Relaxed structures: MgLa2CBi

In MgLa2CBi, one Mg atom in 6 was replaced by Cd, In or Sn. All runs used one cell of 30 atoms, in which the atoms and the lattice relaxed.

MgLa2CBi (P4/mmm), relaxed in r2SCAN:
{"group": "P4/mmm", "cell": {"a": 5.347, "c": 4.46}, "sites": [["Bi", "1c", 0.5, 0.5, 0], ["C", "1b", 0, 0, 0.5], ["La", "2e", 0, 0.5, 0.5], ["Mg", "1a", 0, 0, 0]]}

MgLa2CBi (P4/mmm), relaxed in PBEsol:
{"group": "P4/mmm", "cell": {"a": 5.263, "c": 4.437}, "sites": [["Bi", "1c", 0.5, 0.5, 0], ["C", "1b", 0, 0, 0.5], ["La", "2e", 0, 0.5, 0.5], ["Mg", "1a", 0, 0, 0]]}

MgLa2CBi (P4/mmm), relaxed in HSE06:
{"group": "P4/mmm", "cell": {"a": 5.332, "c": 4.447}, "sites": [["Bi", "1c", 0.5, 0.5, 0], ["C", "1b", 0, 0, 0.5], ["La", "2e", 0, 0.5, 0.5], ["Mg", "1a", 0, 0, 0]]}

MgLa2CBi (P4/mmm), relaxed in HSEsol:
{"group": "P4/mmm", "cell": {"a": 5.288, "c": 4.415}, "sites": [["Bi", "1c", 0.5, 0.5, 0], ["C", "1b", 0, 0, 0.5], ["La", "2e", 0, 0.5, 0.5], ["Mg", "1a", 0, 0, 0]]}

Cd substituting for Mg in MgLa2CBi (P4/mmm), 1 in 6, relaxed in r2SCAN:
{"group": "I4/mmm", "cell": {"a": 7.564, "c": 26.77}, "sites": [["Bi", "4c", 0, 0.5, 0], ["Bi", "8g", 0, 0.5, 0.1665], ["C", "4e", 0, 0, 0.0859], ["C", "4e", 0, 0, 0.2505], ["C", "4e", 0, 0, 0.4164], ["Cd", "2a", 0, 0, 0], ["La", "8f", 0.25, 0.25, 0.25], ["La", "16m", 0.2494, 0.2494, 0.0825], ["Mg", "2b", 0, 0, 0.5], ["Mg", "4e", 0, 0, 0.1674], ["Mg", "4e", 0, 0, 0.3337]]}

Cd substituting for Mg in MgLa2CBi (P4/mmm), 1 in 6, relaxed in PBEsol:
{"group": "I4/mmm", "cell": {"a": 7.449, "c": 26.587}, "sites": [["Bi", "4c", 0, 0.5, 0], ["Bi", "8g", 0, 0.5, 0.1664], ["C", "4e", 0, 0, 0.0851], ["C", "4e", 0, 0, 0.2504], ["C", "4e", 0, 0, 0.4165], ["Cd", "2a", 0, 0, 0], ["La", "8f", 0.25, 0.25, 0.25], ["La", "16m", 0.2495, 0.2495, 0.0823], ["Mg", "2b", 0, 0, 0.5], ["Mg", "4e", 0, 0, 0.1671], ["Mg", "4e", 0, 0, 0.3337]]}

Cd substituting for Mg in MgLa2CBi (P4/mmm), 1 in 6, relaxed in HSE06:
{"group": "I4/mmm", "cell": {"a": 7.544, "c": 26.694}, "sites": [["Bi", "4c", 0, 0.5, 0], ["Bi", "8g", 0, 0.5, 0.1665], ["C", "4e", 0, 0, 0.0858], ["C", "4e", 0, 0, 0.2505], ["C", "4e", 0, 0, 0.4164], ["Cd", "2a", 0, 0, 0], ["La", "8f", 0.25, 0.25, 0.25], ["La", "16m", 0.2495, 0.2495, 0.0826], ["Mg", "2b", 0, 0, 0.5], ["Mg", "4e", 0, 0, 0.1673], ["Mg", "4e", 0, 0, 0.3337]]}

Cd substituting for Mg in MgLa2CBi (P4/mmm), 1 in 6, relaxed in HSEsol:
{"group": "I4/mmm", "cell": {"a": 7.482, "c": 26.472}, "sites": [["Bi", "4c", 0, 0.5, 0], ["Bi", "8g", 0, 0.5, 0.1665], ["C", "4e", 0, 0, 0.0855], ["C", "4e", 0, 0, 0.2504], ["C", "4e", 0, 0, 0.4164], ["Cd", "2a", 0, 0, 0], ["La", "8f", 0.25, 0.25, 0.25], ["La", "16m", 0.2495, 0.2495, 0.0824], ["Mg", "2b", 0, 0, 0.5], ["Mg", "4e", 0, 0, 0.1671], ["Mg", "4e", 0, 0, 0.3337]]}

In substituting for Mg in MgLa2CBi (P4/mmm), 1 in 6, relaxed in r2SCAN:
{"group": "I4/mmm", "cell": {"a": 7.569, "c": 26.794}, "sites": [["Bi", "4c", 0, 0.5, 0], ["Bi", "8g", 0, 0.5, 0.1663], ["C", "4e", 0, 0, 0.0881], ["C", "4e", 0, 0, 0.2511], ["C", "4e", 0, 0, 0.4162], ["In", "2a", 0, 0, 0], ["La", "8f", 0.25, 0.25, 0.25], ["La", "16m", 0.2485, 0.2485, 0.0814], ["Mg", "2b", 0, 0, 0.5], ["Mg", "4e", 0, 0, 0.1682], ["Mg", "4e", 0, 0, 0.3344]]}

In substituting for Mg in MgLa2CBi (P4/mmm), 1 in 6, relaxed in PBEsol:
{"group": "I4/mmm", "cell": {"a": 7.456, "c": 26.598}, "sites": [["Bi", "4c", 0, 0.5, 0], ["Bi", "8g", 0, 0.5, 0.1662], ["C", "4e", 0, 0, 0.0865], ["C", "4e", 0, 0, 0.2508], ["C", "4e", 0, 0, 0.4163], ["In", "2a", 0, 0, 0], ["La", "8f", 0.25, 0.25, 0.25], ["La", "16m", 0.2492, 0.2492, 0.0817], ["Mg", "2b", 0, 0, 0.5], ["Mg", "4e", 0, 0, 0.1676], ["Mg", "4e", 0, 0, 0.3341]]}

In substituting for Mg in MgLa2CBi (P4/mmm), 1 in 6, relaxed in HSE06:
{"group": "I4/mmm", "cell": {"a": 7.554, "c": 26.653}, "sites": [["Bi", "4c", 0, 0.5, 0], ["Bi", "8g", 0, 0.5, 0.1663], ["C", "4e", 0, 0, 0.0873], ["C", "4e", 0, 0, 0.251], ["C", "4e", 0, 0, 0.4161], ["In", "2a", 0, 0, 0], ["La", "8f", 0.25, 0.25, 0.25], ["La", "16m", 0.2488, 0.2488, 0.0812], ["Mg", "2b", 0, 0, 0.5], ["Mg", "4e", 0, 0, 0.1678], ["Mg", "4e", 0, 0, 0.3344]]}

In substituting for Mg in MgLa2CBi (P4/mmm), 1 in 6, relaxed in HSEsol:
{"group": "I4/mmm", "cell": {"a": 7.49, "c": 26.445}, "sites": [["Bi", "4c", 0, 0.5, 0], ["Bi", "8g", 0, 0.5, 0.1662], ["C", "4e", 0, 0, 0.087], ["C", "4e", 0, 0, 0.2508], ["C", "4e", 0, 0, 0.416], ["In", "2a", 0, 0, 0], ["La", "8f", 0.25, 0.25, 0.25], ["La", "16m", 0.249, 0.249, 0.081], ["Mg", "2b", 0, 0, 0.5], ["Mg", "4e", 0, 0, 0.1675], ["Mg", "4e", 0, 0, 0.3343]]}

Sn substituting for Mg in MgLa2CBi (P4/mmm), 1 in 6, relaxed in r2SCAN:
{"group": "I4/mmm", "cell": {"a": 7.565, "c": 26.892}, "sites": [["Bi", "4c", 0, 0.5, 0], ["Bi", "8g", 0, 0.5, 0.1662], ["C", "4e", 0, 0, 0.0903], ["C", "4e", 0, 0, 0.2514], ["C", "4e", 0, 0, 0.4162], ["La", "8f", 0.25, 0.25, 0.25], ["La", "16m", 0.2476, 0.2476, 0.081], ["Mg", "2b", 0, 0, 0.5], ["Mg", "4e", 0, 0, 0.1692], ["Mg", "4e", 0, 0, 0.3347], ["Sn", "2a", 0, 0, 0]]}

Sn substituting for Mg in MgLa2CBi (P4/mmm), 1 in 6, relaxed in PBEsol:
{"group": "I4/mmm", "cell": {"a": 7.45, "c": 26.68}, "sites": [["Bi", "4c", 0, 0.5, 0], ["Bi", "8g", 0, 0.5, 0.1661], ["C", "4e", 0, 0, 0.0887], ["C", "4e", 0, 0, 0.2511], ["C", "4e", 0, 0, 0.4161], ["La", "8f", 0.25, 0.25, 0.25], ["La", "16m", 0.2485, 0.2485, 0.081], ["Mg", "2b", 0, 0, 0.5], ["Mg", "4e", 0, 0, 0.1685], ["Mg", "4e", 0, 0, 0.3344], ["Sn", "2a", 0, 0, 0]]}

Sn substituting for Mg in MgLa2CBi (P4/mmm), 1 in 6, relaxed in HSE06:
{"group": "I4/mmm", "cell": {"a": 7.545, "c": 26.769}, "sites": [["Bi", "4c", 0, 0.5, 0], ["Bi", "8g", 0, 0.5, 0.1661], ["C", "4e", 0, 0, 0.0896], ["C", "4e", 0, 0, 0.2513], ["C", "4e", 0, 0, 0.4162], ["La", "8f", 0.25, 0.25, 0.25], ["La", "16m", 0.2478, 0.2478, 0.0808], ["Mg", "2b", 0, 0, 0.5], ["Mg", "4e", 0, 0, 0.1689], ["Mg", "4e", 0, 0, 0.3347], ["Sn", "2a", 0, 0, 0]]}

Sn substituting for Mg in MgLa2CBi (P4/mmm), 1 in 6, relaxed in HSEsol:
{"group": "I4/mmm", "cell": {"a": 7.483, "c": 26.536}, "sites": [["Bi", "4c", 0, 0.5, 0], ["Bi", "8g", 0, 0.5, 0.166], ["C", "4e", 0, 0, 0.0888], ["C", "4e", 0, 0, 0.2512], ["C", "4e", 0, 0, 0.4162], ["La", "8f", 0.25, 0.25, 0.25], ["La", "16m", 0.2481, 0.2481, 0.0806], ["Mg", "2b", 0, 0, 0.5], ["Mg", "4e", 0, 0, 0.1685], ["Mg", "4e", 0, 0, 0.3346], ["Sn", "2a", 0, 0, 0]]}
